Relaxed structures: HfMoC

In HfMoC, every Hf atom was replaced by Al, Ti or Zr. Each began in the structure of HfMoC, and the atoms and the lattice relaxed within its symmetry.

TiMoC (P31m), held on the lattice of HfMoC, relaxed in PBEsol (VASP):
{"group": "P31m", "cell": {"a": 5.379, "c": 4.928}, "sites": [["C", "1a", 0, 0, 0.0055], ["C", "2b", "1/3", "2/3", 0.4964], ["Mo", "3c", 0, 0.6636, 0.2531], ["Ti", "3c", 0, 0.3364, 0.7475]]}
